Relaxed structures: C14H12Cl6Si2

Biaxial strain was applied to C14H12Cl6Si2 in the (001) plane. Positive strain is tensile. The atoms and the rest of the lattice relaxed, so that the only stress is the imposed one.

C14H12Cl6Si2 (P-1), relaxed in HSE06+D3 (VASP):
{"group": "P-1", "cell": {"a": 6.438, "b": 8.612, "c": 9.5, "alpha": 79.56, "beta": 71.62, "gamma": 68.32}, "sites": [["C", "2i", 0.1908, 0.3587, 0.8251], ["C", "2i", 0.1976, 0.2603, 0.7222], ["C", "2i", 0.3686, 0.3101, 0.8935], ["C", "2i", 0.3828, 0.1128, 0.6849], ["C", "2i", 0.3917, 0.0106, 0.5681], ["C", "2i", 0.4415, 0.9364, 0.2436], ["C", "2i", 0.4487, 0.8385, 0.1403], ["Cl", "2i", 0.1257, 0.8346, 0.8629], ["Cl", "2i", 0.2266, 0.7043, 0.5409], ["Cl", "2i", 0.3383, 0.3659, 0.3153], ["H", "2i", 0.0474, 0.4746, 0.8509], ["H", "2i", 0.0585, 0.2992, 0.6688], ["H", "2i", 0.2358, 0.074, 0.5288], ["H", "2i", 0.2962, 0.0515, 0.2691], ["H", "2i", 0.3107, 0.8784, 0.0862], ["H", "2i", 0.365, 0.3874, 0.973], ["Si", "2i", 0.3556, 0.8043, 0.6576]]}

C14H12Cl6Si2 (P-1), +0.5% biaxial strain in the (001) plane, relaxed in HSE06+D3 (VASP):
{"group": "P-1", "cell": {"a": 6.472, "b": 8.642, "c": 9.493, "alpha": 79.52, "beta": 71.51, "gamma": 68.23}, "sites": [["C", "2i", 0.188, 0.3597, 0.8238], ["C", "2i", 0.1962, 0.2609, 0.7209], ["C", "2i", 0.3634, 0.3115, 0.8933], ["C", "2i", 0.3809, 0.1134, 0.6848], ["C", "2i", 0.3915, 0.0108, 0.5679], ["C", "2i", 0.4457, 0.9353, 0.2428], ["C", "2i", 0.4543, 0.837, 0.1395], ["Cl", "2i", 0.1239, 0.8368, 0.8626], ["Cl", "2i", 0.2288, 0.7045, 0.5405], ["Cl", "2i", 0.3409, 0.3643, 0.314], ["H", "2i", 0.0451, 0.4754, 0.8488], ["H", "2i", 0.0588, 0.2996, 0.6666], ["H", "2i", 0.237, 0.0737, 0.5279], ["H", "2i", 0.3008, 0.0502, 0.2675], ["H", "2i", 0.3179, 0.8766, 0.0847], ["H", "2i", 0.3584, 0.3889, 0.9731], ["Si", "2i", 0.355, 0.8054, 0.6578]]}

C14H12Cl6Si2 (P-1), +0.5% biaxial strain in the (001) plane, relaxed in rVV10 (our DFT code):
{"group": "P-1", "cell": {"a": 6.35, "b": 8.512, "c": 9.365, "alpha": 86.49, "beta": 71.51, "gamma": 68.21}, "sites": [["C", "2i", 0.2809, 0.1679, 0.1344], ["C", "2i", 0.3126, 0.3217, 0.1016], ["C", "2i", 0.3766, 0.0662, 0.2383], ["C", "2i", 0.3998, 0.9878, 0.5692], ["C", "2i", 0.4446, 0.3716, 0.1712], ["C", "2i", 0.4584, 0.7307, 0.7253], ["C", "2i", 0.4944, 0.8832, 0.6887], ["Cl", "2i", 0.0554, 0.8341, 0.1305], ["Cl", "2i", 0.0764, 0.6956, 0.4639], ["Cl", "2i", 0.2986, 0.3701, 0.6889], ["H", "2i", 0.1808, 0.1272, 0.0793], ["H", "2i", 0.235, 0.4019, 0.0217], ["H", "2i", 0.3063, 0.9231, 0.5281], ["H", "2i", 0.3483, 0.9473, 0.2633], ["H", "2i", 0.3566, 0.6909, 0.6705], ["H", "2i", 0.4703, 0.4912, 0.1461], ["Si", "2i", 0.154, 0.1981, 0.6592]]}

C14H12Cl6Si2 (P-1), +0.5% biaxial strain in the (001) plane, relaxed in r2SCAN+D3(BJ) (our DFT code):
{"group": "P-1", "cell": {"a": 6.388, "b": 8.539, "c": 9.396, "alpha": 86.41, "beta": 71.07, "gamma": 68.28}, "sites": [["C", "2i", 0.2873, 0.1647, 0.1371], ["C", "2i", 0.3173, 0.3176, 0.105], ["C", "2i", 0.3814, 0.0642, 0.24], ["C", "2i", 0.3998, 0.9886, 0.569], ["C", "2i", 0.4459, 0.3679, 0.1745], ["C", "2i", 0.4587, 0.7331, 0.7231], ["C", "2i", 0.493, 0.8848, 0.6873], ["Cl", "2i", 0.0483, 0.8348, 0.1336], ["Cl", "2i", 0.0686, 0.7003, 0.4627], ["Cl", "2i", 0.3006, 0.3665, 0.6844], ["H", "2i", 0.1899, 0.1236, 0.0821], ["H", "2i", 0.2408, 0.3969, 0.0261], ["H", "2i", 0.3082, 0.924, 0.5285], ["H", "2i", 0.3541, 0.9461, 0.2647], ["H", "2i", 0.3595, 0.6932, 0.6684], ["H", "2i", 0.4704, 0.4868, 0.1498], ["Si", "2i", 0.1578, 0.1965, 0.6579]]}

C14H12Cl6Si2 (P-1), +1% biaxial strain in the (001) plane, relaxed in HSE06+D3 (VASP):
{"group": "P-1", "cell": {"a": 6.504, "b": 8.686, "c": 9.461, "alpha": 79.75, "beta": 71.42, "gamma": 68.23}, "sites": [["C", "2i", 0.1859, 0.3616, 0.8227], ["C", "2i", 0.1952, 0.2619, 0.7199], ["C", "2i", 0.3588, 0.3141, 0.8936], ["C", "2i", 0.3784, 0.1142, 0.6853], ["C", "2i", 0.3911, 0.011, 0.5677], ["C", "2i", 0.4509, 0.9338, 0.2407], ["C", "2i", 0.4606, 0.8346, 0.1375], ["Cl", "2i", 0.1204, 0.84, 0.8621], ["Cl", "2i", 0.231, 0.7055, 0.5387], ["Cl", "2i", 0.3446, 0.3615, 0.3129], ["H", "2i", 0.0443, 0.4775, 0.8466], ["H", "2i", 0.0599, 0.3001, 0.6645], ["H", "2i", 0.2384, 0.0733, 0.5268], ["H", "2i", 0.3072, 0.0489, 0.2642], ["H", "2i", 0.3262, 0.8736, 0.0816], ["H", "2i", 0.353, 0.3924, 0.9731], ["Si", "2i", 0.3537, 0.8072, 0.6574]]}

C14H12Cl6Si2 (P-1), +1% biaxial strain in the (001) plane, relaxed in rVV10 (our DFT code):
{"group": "P-1", "cell": {"a": 6.382, "b": 8.555, "c": 9.333, "alpha": 86.12, "beta": 71.27, "gamma": 68.21}, "sites": [["C", "2i", 0.2841, 0.1702, 0.1327], ["C", "2i", 0.3127, 0.3247, 0.1017], ["C", "2i", 0.3804, 0.0676, 0.2363], ["C", "2i", 0.3998, 0.9874, 0.5693], ["C", "2i", 0.4424, 0.3742, 0.1728], ["C", "2i", 0.4602, 0.729, 0.7241], ["C", "2i", 0.4933, 0.8822, 0.6893], ["Cl", "2i", 0.0558, 0.8371, 0.1299], ["Cl", "2i", 0.0746, 0.6984, 0.465], ["Cl", "2i", 0.2965, 0.368, 0.689], ["H", "2i", 0.1858, 0.1298, 0.0766], ["H", "2i", 0.2346, 0.4056, 0.0223], ["H", "2i", 0.3075, 0.9231, 0.5274], ["H", "2i", 0.3542, 0.9482, 0.2599], ["H", "2i", 0.3606, 0.6893, 0.6681], ["H", "2i", 0.4657, 0.4943, 0.149], ["Si", "2i", 0.154, 0.1961, 0.6591]]}

C14H12Cl6Si2 (P-1), +1% biaxial strain in the (001) plane, relaxed in r2SCAN+D3(BJ) (our DFT code):
{"group": "P-1", "cell": {"a": 6.419, "b": 8.582, "c": 9.368, "alpha": 86.08, "beta": 70.84, "gamma": 68.28}, "sites": [["C", "2i", 0.2907, 0.1668, 0.1356], ["C", "2i", 0.3183, 0.3201, 0.1052], ["C", "2i", 0.385, 0.0654, 0.2382], ["C", "2i", 0.3997, 0.9883, 0.5691], ["C", "2i", 0.4449, 0.3699, 0.1757], ["C", "2i", 0.4595, 0.732, 0.7222], ["C", "2i", 0.4916, 0.884, 0.6878], ["Cl", "2i", 0.049, 0.8377, 0.1332], ["Cl", "2i", 0.0664, 0.7022, 0.4638], ["Cl", "2i", 0.2989, 0.3642, 0.6851], ["H", "2i", 0.1948, 0.1261, 0.0798], ["H", "2i", 0.2415, 0.4, 0.0267], ["H", "2i", 0.3092, 0.9243, 0.5278], ["H", "2i", 0.3593, 0.9472, 0.2618], ["H", "2i", 0.362, 0.6923, 0.6665], ["H", "2i", 0.4676, 0.489, 0.1523], ["Si", "2i", 0.1578, 0.1947, 0.6578]]}

C14H12Cl6Si2 (P-1), +1.5% biaxial strain in the (001) plane, relaxed in HSE06+D3 (VASP):
{"group": "P-1", "cell": {"a": 6.536, "b": 8.728, "c": 9.432, "alpha": 79.67, "beta": 71.21, "gamma": 68.22}, "sites": [["C", "2i", 0.1882, 0.3617, 0.8219], ["C", "2i", 0.1971, 0.262, 0.7194], ["C", "2i", 0.3595, 0.314, 0.8935], ["C", "2i", 0.3783, 0.1141, 0.6857], ["C", "2i", 0.3911, 0.0112, 0.5679], ["C", "2i", 0.4527, 0.9341, 0.2395], ["C", "2i", 0.4621, 0.835, 0.1366], ["Cl", "2i", 0.1192, 0.8414, 0.8637], ["Cl", "2i", 0.2286, 0.7087, 0.539], ["Cl", "2i", 0.3481, 0.3606, 0.3124], ["H", "2i", 0.0481, 0.4777, 0.8449], ["H", "2i", 0.0632, 0.3004, 0.6632], ["H", "2i", 0.2396, 0.0735, 0.5266], ["H", "2i", 0.3107, 0.0493, 0.2622], ["H", "2i", 0.3291, 0.8742, 0.08], ["H", "2i", 0.3542, 0.3922, 0.9727], ["Si", "2i", 0.3522, 0.8086, 0.658]]}

C14H12Cl6Si2 (P-1), +1.5% biaxial strain in the (001) plane, relaxed in rVV10 (our DFT code):
{"group": "P-1", "cell": {"a": 6.413, "b": 8.597, "c": 9.311, "alpha": 85.96, "beta": 71.07, "gamma": 68.21}, "sites": [["C", "2i", 0.286, 0.171, 0.132], ["C", "2i", 0.3129, 0.3254, 0.102], ["C", "2i", 0.3825, 0.0681, 0.2353], ["C", "2i", 0.3999, 0.987, 0.5693], ["C", "2i", 0.4409, 0.3748, 0.1737], ["C", "2i", 0.4616, 0.7285, 0.7234], ["C", "2i", 0.4928, 0.8819, 0.6896], ["Cl", "2i", 0.0558, 0.8396, 0.1291], ["Cl", "2i", 0.074, 0.7014, 0.465], ["Cl", "2i", 0.2937, 0.3665, 0.6893], ["H", "2i", 0.1888, 0.1308, 0.0754], ["H", "2i", 0.2347, 0.4064, 0.0228], ["H", "2i", 0.309, 0.9229, 0.5269], ["H", "2i", 0.3575, 0.9489, 0.2583], ["H", "2i", 0.3635, 0.6889, 0.6668], ["H", "2i", 0.4629, 0.4948, 0.1507], ["Si", "2i", 0.1538, 0.1943, 0.6593]]}

C14H12Cl6Si2 (P-1), +1.5% biaxial strain in the (001) plane, relaxed in r2SCAN+D3(BJ) (our DFT code):
{"group": "P-1", "cell": {"a": 6.451, "b": 8.624, "c": 9.351, "alpha": 85.98, "beta": 70.8, "gamma": 68.28}, "sites": [["C", "2i", 0.2906, 0.168, 0.1359], ["C", "2i", 0.3188, 0.3205, 0.1053], ["C", "2i", 0.3849, 0.0665, 0.2383], ["C", "2i", 0.4, 0.9882, 0.5691], ["C", "2i", 0.446, 0.3692, 0.1756], ["C", "2i", 0.4585, 0.7328, 0.7225], ["C", "2i", 0.4913, 0.884, 0.688], ["Cl", "2i", 0.047, 0.8397, 0.133], ["Cl", "2i", 0.0646, 0.7032, 0.4636], ["Cl", "2i", 0.2992, 0.3621, 0.6856], ["H", "2i", 0.1941, 0.1283, 0.0804], ["H", "2i", 0.2419, 0.4006, 0.0271], ["H", "2i", 0.3102, 0.9246, 0.5274], ["H", "2i", 0.3585, 0.949, 0.2621], ["H", "2i", 0.3607, 0.6939, 0.6671], ["H", "2i", 0.4692, 0.4876, 0.152], ["Si", "2i", 0.1591, 0.1935, 0.6579]]}

C14H12Cl6Si2 (P-1), +1.5% biaxial strain in the (001) plane, other dimensions held, relaxed in HSE06+D3 (VASP):
{"group": "P-1", "cell": {"a": 6.536, "b": 8.73, "c": 9.514, "alpha": 79.21, "beta": 71.43, "gamma": 68.24}, "sites": [["C", "2i", 0.1948, 0.3528, 0.8243], ["C", "2i", 0.2013, 0.2557, 0.7219], ["C", "2i", 0.3701, 0.3047, 0.8924], ["C", "2i", 0.3842, 0.1101, 0.6848], ["C", "2i", 0.3932, 0.0098, 0.5682], ["C", "2i", 0.4424, 0.9384, 0.2441], ["C", "2i", 0.4495, 0.8419, 0.1413], ["Cl", "2i", 0.1308, 0.8346, 0.8629], ["Cl", "2i", 0.2302, 0.7067, 0.5417], ["Cl", "2i", 0.3397, 0.3633, 0.3163], ["H", "2i", 0.0531, 0.467, 0.8499], ["H", "2i", 0.0641, 0.2943, 0.6687], ["H", "2i", 0.2394, 0.0725, 0.5292], ["H", "2i", 0.2988, 0.0517, 0.2696], ["H", "2i", 0.3133, 0.8815, 0.0874], ["H", "2i", 0.3663, 0.3807, 0.9717], ["Si", "2i", 0.358, 0.8053, 0.6576]]}

C14H12Cl6Si2 (P-1), +1.5% biaxial strain in the (001) plane, other dimensions held, relaxed in rVV10 (our DFT code):
{"group": "P-1", "cell": {"a": 6.413, "b": 8.598, "c": 9.426, "alpha": 87.55, "beta": 71.77, "gamma": 68.21}, "sites": [["C", "2i", 0.2825, 0.1609, 0.1376], ["C", "2i", 0.318, 0.311, 0.1032], ["C", "2i", 0.3755, 0.0626, 0.2415], ["C", "2i", 0.401, 0.9888, 0.5687], ["C", "2i", 0.4502, 0.3608, 0.1717], ["C", "2i", 0.4559, 0.738, 0.7247], ["C", "2i", 0.4948, 0.8871, 0.687], ["Cl", "2i", 0.0492, 0.8307, 0.1312], ["Cl", "2i", 0.0764, 0.6997, 0.4606], ["Cl", "2i", 0.2965, 0.3716, 0.6872], ["H", "2i", 0.182, 0.1203, 0.0836], ["H", "2i", 0.2434, 0.3881, 0.0229], ["H", "2i", 0.3089, 0.9238, 0.5276], ["H", "2i", 0.3448, 0.9464, 0.2674], ["H", "2i", 0.3536, 0.6983, 0.6711], ["H", "2i", 0.4789, 0.4775, 0.1454], ["Si", "2i", 0.1557, 0.1984, 0.6592]]}

C14H12Cl6Si2 (P-1), +1.5% biaxial strain in the (001) plane, other dimensions held, relaxed in r2SCAN+D3(BJ) (our DFT code):
{"group": "P-1", "cell": {"a": 6.451, "b": 8.626, "c": 9.441, "alpha": 87.09, "beta": 71.23, "gamma": 68.28}, "sites": [["C", "2i", 0.2882, 0.1589, 0.1398], ["C", "2i", 0.3206, 0.3088, 0.1064], ["C", "2i", 0.3805, 0.0609, 0.2425], ["C", "2i", 0.4007, 0.9897, 0.5688], ["C", "2i", 0.4497, 0.3588, 0.1744], ["C", "2i", 0.4567, 0.7397, 0.7233], ["C", "2i", 0.4932, 0.8884, 0.6863], ["Cl", "2i", 0.0419, 0.8319, 0.1341], ["Cl", "2i", 0.0666, 0.7032, 0.4606], ["Cl", "2i", 0.3015, 0.3666, 0.682], ["H", "2i", 0.1904, 0.118, 0.086], ["H", "2i", 0.2459, 0.3858, 0.0274], ["H", "2i", 0.31, 0.9251, 0.5287], ["H", "2i", 0.3514, 0.9452, 0.2682], ["H", "2i", 0.357, 0.7, 0.6699], ["H", "2i", 0.4763, 0.4753, 0.1487], ["Si", "2i", 0.1606, 0.1968, 0.6576]]}
